Relaxed structures: Mg4IrCu3

In Mg4IrCu3, every Ir atom was replaced by Co, Ru, Pd or Pt. Each began in the structure of Mg4IrCu3, and the atoms and the lattice relaxed within its symmetry.

Mg4IrCu3 (P4/mmm), relaxed in PBEsol (our DFT code):
{"group": "P4/mmm", "cell": {"a": 4.416, "c": 6.12}, "sites": [["Cu", "1b", 0, 0, 0.5], ["Cu", "1c", 0.5, 0.5, 0], ["Cu", "1d", 0.5, 0.5, 0.5], ["Ir", "1a", 0, 0, 0], ["Mg", "4i", 0, 0.5, 0.2471]]}

Mg4IrCu3 (P4/mmm), relaxed in r2SCAN-L (VASP):
{"group": "P4/mmm", "cell": {"a": 4.423, "c": 6.18}, "sites": [["Cu", "1b", 0, 0, 0.5], ["Cu", "1c", 0.5, 0.5, 0], ["Cu", "1d", 0.5, 0.5, 0.5], ["Ir", "1a", 0, 0, 0], ["Mg", "4i", 0, 0.5, 0.2466]]}

Mg4IrCu3 (P4/mmm), relaxed in HSE06 (our DFT code):
{"group": "P4/mmm", "cell": {"a": 4.497, "c": 6.09}, "sites": [["Cu", "1b", 0, 0, 0.5], ["Cu", "1c", 0.5, 0.5, 0], ["Cu", "1d", 0.5, 0.5, 0.5], ["Ir", "1a", 0, 0, 0], ["Mg", "4i", 0, 0.5, 0.2436]]}

Mg4IrCu3 (P4/mmm), relaxed in LDA (SIESTA):
{"group": "P4/mmm", "cell": {"a": 4.329, "c": 6.074}, "sites": [["Cu", "1b", 0, 0, 0.5], ["Cu", "1c", 0.5, 0.5, 0], ["Cu", "1d", 0.5, 0.5, 0.5], ["Ir", "1a", 0, 0, 0], ["Mg", "4i", 0, 0.5, 0.2487]]}

Mg4CoCu3 (P4/mmm), spin-polarized, relaxed in HSE06 (our DFT code):
{"group": "P4/mmm", "cell": {"a": 4.476, "c": 6.331}, "sites": [["Co", "1a", 0, 0, 0], ["Cu", "1b", 0, 0, 0.5], ["Cu", "1c", 0.5, 0.5, 0], ["Cu", "1d", 0.5, 0.5, 0.5], ["Mg", "4i", 0, 0.5, 0.2497]]}

Mg4RuCu3 (P4/mmm), relaxed in PBEsol (our DFT code):
{"group": "P4/mmm", "cell": {"a": 4.4, "c": 6.147}, "sites": [["Cu", "1b", 0, 0, 0.5], ["Cu", "1c", 0.5, 0.5, 0], ["Cu", "1d", 0.5, 0.5, 0.5], ["Mg", "4i", 0, 0.5, 0.2474], ["Ru", "1a", 0, 0, 0]]}

Mg4RuCu3 (P4/mmm), relaxed in r2SCAN-L (VASP):
{"group": "P4/mmm", "cell": {"a": 4.419, "c": 6.179}, "sites": [["Cu", "1b", 0, 0, 0.5], ["Cu", "1c", 0.5, 0.5, 0], ["Cu", "1d", 0.5, 0.5, 0.5], ["Mg", "4i", 0, 0.5, 0.2469], ["Ru", "1a", 0, 0, 0]]}

Mg4RuCu3 (P4/mmm), relaxed in HSE06 (our DFT code):
{"group": "P4/mmm", "cell": {"a": 4.43, "c": 6.251}, "sites": [["Cu", "1b", 0, 0, 0.5], ["Cu", "1c", 0.5, 0.5, 0], ["Cu", "1d", 0.5, 0.5, 0.5], ["Mg", "4i", 0, 0.5, 0.2434], ["Ru", "1a", 0, 0, 0]]}

Mg4RuCu3 (P4/mmm), relaxed in LDA (SIESTA):
{"group": "P4/mmm", "cell": {"a": 4.328, "c": 6.075}, "sites": [["Cu", "1b", 0, 0, 0.5], ["Cu", "1c", 0.5, 0.5, 0], ["Cu", "1d", 0.5, 0.5, 0.5], ["Mg", "4i", 0, 0.5, 0.2488], ["Ru", "1a", 0, 0, 0]]}

Mg4PdCu3 (P4/mmm), relaxed in PBEsol (our DFT code):
{"group": "P4/mmm", "cell": {"a": 4.428, "c": 6.2}, "sites": [["Cu", "1b", 0, 0, 0.5], ["Cu", "1c", 0.5, 0.5, 0], ["Cu", "1d", 0.5, 0.5, 0.5], ["Mg", "4i", 0, 0.5, 0.251], ["Pd", "1a", 0, 0, 0]]}

Mg4PdCu3 (P4/mmm), relaxed in r2SCAN-L (VASP):
{"group": "P4/mmm", "cell": {"a": 4.443, "c": 6.241}, "sites": [["Cu", "1b", 0, 0, 0.5], ["Cu", "1c", 0.5, 0.5, 0], ["Cu", "1d", 0.5, 0.5, 0.5], ["Mg", "4i", 0, 0.5, 0.2516], ["Pd", "1a", 0, 0, 0]]}

Mg4PdCu3 (P4/mmm), relaxed in HSE06 (our DFT code):
{"group": "P4/mmm", "cell": {"a": 4.459, "c": 6.367}, "sites": [["Cu", "1b", 0, 0, 0.5], ["Cu", "1c", 0.5, 0.5, 0], ["Cu", "1d", 0.5, 0.5, 0.5], ["Mg", "4i", 0, 0.5, 0.2488], ["Pd", "1a", 0, 0, 0]]}

Mg4PdCu3 (P4/mmm), relaxed in LDA (SIESTA):
{"group": "P4/mmm", "cell": {"a": 4.353, "c": 6.11}, "sites": [["Cu", "1b", 0, 0, 0.5], ["Cu", "1c", 0.5, 0.5, 0], ["Cu", "1d", 0.5, 0.5, 0.5], ["Mg", "4i", 0, 0.5, 0.2521], ["Pd", "1a", 0, 0, 0]]}

Mg4PtCu3 (P4/mmm), relaxed in PBEsol (our DFT code):
{"group": "P4/mmm", "cell": {"a": 4.426, "c": 6.186}, "sites": [["Cu", "1b", 0, 0, 0.5], ["Cu", "1c", 0.5, 0.5, 0], ["Cu", "1d", 0.5, 0.5, 0.5], ["Mg", "4i", 0, 0.5, 0.2499], ["Pt", "1a", 0, 0, 0]]}

Mg4PtCu3 (P4/mmm), relaxed in r2SCAN-L (VASP):
{"group": "P4/mmm", "cell": {"a": 4.438, "c": 6.234}, "sites": [["Cu", "1b", 0, 0, 0.5], ["Cu", "1c", 0.5, 0.5, 0], ["Cu", "1d", 0.5, 0.5, 0.5], ["Mg", "4i", 0, 0.5, 0.2502], ["Pt", "1a", 0, 0, 0]]}

Mg4PtCu3 (P4/mmm), relaxed in HSE06 (our DFT code):
{"group": "P4/mmm", "cell": {"a": 4.438, "c": 6.38}, "sites": [["Cu", "1b", 0, 0, 0.5], ["Cu", "1c", 0.5, 0.5, 0], ["Cu", "1d", 0.5, 0.5, 0.5], ["Mg", "4i", 0, 0.5, 0.247], ["Pt", "1a", 0, 0, 0]]}

Mg4PtCu3 (P4/mmm), relaxed in LDA (SIESTA):
{"group": "P4/mmm", "cell": {"a": 4.353, "c": 6.099}, "sites": [["Cu", "1b", 0, 0, 0.5], ["Cu", "1c", 0.5, 0.5, 0], ["Cu", "1d", 0.5, 0.5, 0.5], ["Mg", "4i", 0, 0.5, 0.2515], ["Pt", "1a", 0, 0, 0]]}
